Relaxed structures: AgInS2

In AgInS2, one In atom in 8 was replaced by Zn, Cd or Pb. All runs used one cell of 32 atoms, in which the atoms and the lattice relaxed.

AgInS2 (I-42d), relaxed in r2SCAN+rVV10:
{"group": "I-42d", "cell": {"a": 5.87, "c": 11.257}, "sites": [["Ag", "4a", 0, 0, 0], ["In", "4b", 0, 0, 0.5], ["S", "8d", 0.2396, 0.75, 0.625]]}

Zn substituting for In in AgInS2 (I-42d), 1 in 8, relaxed in r2SCAN:
{"group": "I-4", "cell": {"a": 8.306, "c": 22.382}, "sites": [["Ag", "4e", 0, 0, 0.2557], ["Ag", "4f", 0, 0.5, 0.0014], ["Ag", "8g", 0.2433, 0.2478, 0.6272], ["In", "2a", 0, 0, 0], ["In", "2b", 0, 0, 0.5], ["In", "2c", 0, 0.5, 0.25], ["In", "8g", 0.2444, 0.7455, 0.628], ["S", "8g", 0.003, 0.2459, 0.9372], ["S", "8g", 0.004, 0.7471, 0.188], ["S", "8g", 0.0045, 0.7328, 0.6916], ["S", "8g", 0.0086, 0.2437, 0.436], ["Zn", "2d", 0, 0.5, 0.75]]}

Zn substituting for In in AgInS2 (I-42d), 1 in 8, relaxed in PBEsol:
{"group": "I-4", "cell": {"a": 8.132, "c": 22.626}, "sites": [["Ag", "4e", 0, 0, 0.2534], ["Ag", "4f", 0, 0.5, 0.0014], ["Ag", "8g", 0.243, 0.2488, 0.6268], ["In", "2a", 0, 0, 0], ["In", "2b", 0, 0, 0.5], ["In", "2c", 0, 0.5, 0.25], ["In", "8g", 0.2435, 0.7463, 0.6278], ["S", "8g", 0.0001, 0.7503, 0.9374], ["S", "8g", 0.0005, 0.7501, 0.1876], ["S", "8g", 0.0009, 0.736, 0.6918], ["S", "8g", 0.004, 0.2473, 0.4361], ["Zn", "2d", 0, 0.5, 0.75]]}

Zn substituting for In in AgInS2 (I-42d), 1 in 8, relaxed in r2SCAN+rVV10:
{"group": "I-4", "cell": {"a": 8.265, "c": 22.256}, "sites": [["Ag", "4e", 0, 0, 0.2558], ["Ag", "4f", 0, 0.5, 0.0014], ["Ag", "8g", 0.2432, 0.2471, 0.627], ["In", "2a", 0, 0, 0], ["In", "2b", 0, 0, 0.5], ["In", "2c", 0, 0.5, 0.25], ["In", "8g", 0.2444, 0.7449, 0.6281], ["S", "8g", 0.0019, 0.2466, 0.9372], ["S", "8g", 0.0031, 0.748, 0.188], ["S", "8g", 0.0038, 0.733, 0.6917], ["S", "8g", 0.0085, 0.2443, 0.4359], ["Zn", "2d", 0, 0.5, 0.75]]}

Cd substituting for In in AgInS2 (I-42d), 1 in 8, relaxed in r2SCAN:
{"group": "I-4", "cell": {"a": 8.28, "c": 22.914}, "sites": [["Ag", "4e", 0, 0, 0.2516], ["Ag", "4f", 0, 0.5, 0.5029], ["Ag", "8g", 0.248, 0.248, 0.6248], ["Cd", "2d", 0, 0.5, 0.75], ["In", "2a", 0, 0, 0], ["In", "2b", 0, 0, 0.5], ["In", "2c", 0, 0.5, 0.25], ["In", "8g", 0.2468, 0.2474, 0.3744], ["S", "8g", 0.004, 0.7492, 0.6862], ["S", "8g", 0.0048, 0.7451, 0.1874], ["S", "8g", 0.0051, 0.2479, 0.4391], ["S", "8g", 0.0061, 0.2427, 0.9365]]}

Cd substituting for In in AgInS2 (I-42d), 1 in 8, relaxed in PBEsol:
{"group": "I-4", "cell": {"a": 8.148, "c": 22.911}, "sites": [["Ag", "4e", 0, 0, 0.2513], ["Ag", "4f", 0, 0.5, 0.5026], ["Ag", "8g", 0.2474, 0.7513, 0.3754], ["Cd", "2d", 0, 0.5, 0.75], ["In", "2a", 0, 0, 0], ["In", "2b", 0, 0, 0.5], ["In", "2c", 0, 0.5, 0.25], ["In", "8g", 0.2467, 0.7526, 0.6258], ["S", "8g", 0.0001, 0.2489, 0.6866], ["S", "8g", 0.0015, 0.7489, 0.1874], ["S", "8g", 0.0021, 0.2464, 0.9365], ["S", "8g", 0.0022, 0.2512, 0.4389]]}

Cd substituting for In in AgInS2 (I-42d), 1 in 8, relaxed in r2SCAN+rVV10:
{"group": "I-4", "cell": {"a": 8.245, "c": 22.753}, "sites": [["Ag", "4e", 0, 0, 0.2513], ["Ag", "4f", 0, 0.5, 0.5032], ["Ag", "8g", 0.2474, 0.7516, 0.3754], ["Cd", "2d", 0, 0.5, 0.75], ["In", "2a", 0, 0, 0], ["In", "2b", 0, 0, 0.5], ["In", "2c", 0, 0.5, 0.25], ["In", "8g", 0.2469, 0.2471, 0.3742], ["S", "8g", 0.0029, 0.7496, 0.6863], ["S", "8g", 0.0042, 0.7457, 0.1874], ["S", "8g", 0.0049, 0.2488, 0.4392], ["S", "8g", 0.0052, 0.2431, 0.9363]]}

Pb substituting for In in AgInS2 (I-42d), 1 in 8, relaxed in r2SCAN:
{"group": "I-4", "cell": {"a": 8.347, "c": 22.943}, "sites": [["Ag", "4e", 0, 0, 0.2475], ["Ag", "4f", 0, 0.5, 0.5055], ["Ag", "8g", 0.2474, 0.2517, 0.6242], ["In", "2a", 0, 0, 0], ["In", "2b", 0, 0, 0.5], ["In", "2c", 0, 0.5, 0.25], ["In", "8g", 0.2395, 0.2548, 0.3772], ["Pb", "2d", 0, 0.5, 0.75], ["S", "8g", 0.0002, 0.7506, 0.4409], ["S", "8g", 0.0045, 0.7419, 0.1867], ["S", "8g", 0.0086, 0.7638, 0.683], ["S", "8g", 0.0104, 0.2401, 0.9361]]}

Pb substituting for In in AgInS2 (I-42d), 1 in 8, relaxed in PBEsol:
{"group": "I-4", "cell": {"a": 8.216, "c": 22.932}, "sites": [["Ag", "4e", 0, 0, 0.2474], ["Ag", "4f", 0, 0.5, 0.5045], ["Ag", "8g", 0.2477, 0.2517, 0.6243], ["In", "2a", 0, 0, 0], ["In", "2b", 0, 0, 0.5], ["In", "2c", 0, 0.5, 0.25], ["In", "8g", 0.2403, 0.2543, 0.3771], ["Pb", "2d", 0, 0.5, 0.75], ["S", "8g", 0.0011, 0.7456, 0.1867], ["S", "8g", 0.0036, 0.7475, 0.4406], ["S", "8g", 0.0048, 0.7669, 0.6833], ["S", "8g", 0.0062, 0.2442, 0.9362]]}

Pb substituting for In in AgInS2 (I-42d), 1 in 8, relaxed in r2SCAN+rVV10:
{"group": "I-4", "cell": {"a": 8.301, "c": 22.825}, "sites": [["Ag", "4e", 0, 0, 0.2466], ["Ag", "4f", 0, 0.5, 0.506], ["Ag", "8g", 0.2466, 0.2521, 0.6242], ["In", "2a", 0, 0, 0], ["In", "2b", 0, 0, 0.5], ["In", "2c", 0, 0.5, 0.25], ["In", "8g", 0.2387, 0.2549, 0.3772], ["Pb", "2d", 0, 0.5, 0.75], ["S", "8g", 0.0016, 0.7495, 0.4411], ["S", "8g", 0.0035, 0.7421, 0.1866], ["S", "8g", 0.0084, 0.765, 0.6832], ["S", "8g", 0.01, 0.2404, 0.9359]]}
